Relaxed structures: Ru2Co5Ge2Si2

The amount of Al in Ru2Co5Ge2Si2 was varied, by putting it in place of one Co atom (next to 3 Co, 4 Ge, 3 Ru and 1 Si) in cells of 33 and 11 atoms. In each cell the atoms and the lattice relaxed.

Al substituting for Co (next to 3 Co, 4 Ge, 3 Ru and 1 Si) in Ru2Co5Ge2Si2 (P3m1), 6.67% Al, spin-polarized, relaxed in PBEsol (VASP):
{"group": "P31m", "cell": {"a": 6.849, "c": 10.121}, "sites": [["Al", "1a", 0, 0, 0.5169], ["Co", "2b", "1/3", "2/3", 0.5142], ["Co", "3c", 0, 0.3174, 0.6345], ["Co", "3c", 0, 0.3288, 0.1039], ["Co", "3c", 0, 0.3352, 0.8801], ["Co", "3c", 0, 0.6668, 0.761], ["Ge", "1a", 0, 0, 0.7819], ["Ge", "2b", "1/3", "2/3", 0.7578], ["Ge", "3c", 0, 0.644, 0.5124], ["Ru", "3c", 0, 0.3113, 0.3723], ["Ru", "3c", 0, 0.6551, 0.2058], ["Si", "1a", 0, 0, 0.2416], ["Si", "2b", "1/3", "2/3", 0.2836], ["Si", "3c", 0, 0.6628, 0.9794]]}

Al substituting for Co (next to 3 Co, 4 Ge, 3 Ru and 1 Si) in Ru2Co5Ge2Si2 (P3m1), 20% Al, spin-polarized, relaxed in PBEsol (VASP) (doubtful: the cells may differ in a second way, such as a distortion that only some of them made, so their differences needn't come from the stated change):
11
Lattice="3.8302 0 0 -1.9151 3.3171 0 0 0 11.1578" pbc="T T T"
Si 0 2.211 0.07
Co 0 0 1.048
Si 1.915 1.106 1.65
Ru 0 2.211 2.715
Al 1.915 1.106 4.102
Ru 0 0 5.001
Ge 0 2.211 6.289
Co 0 0 7.51
Ge 1.915 1.106 8.534
Co 0 2.211 8.922
Co 0 0 9.948
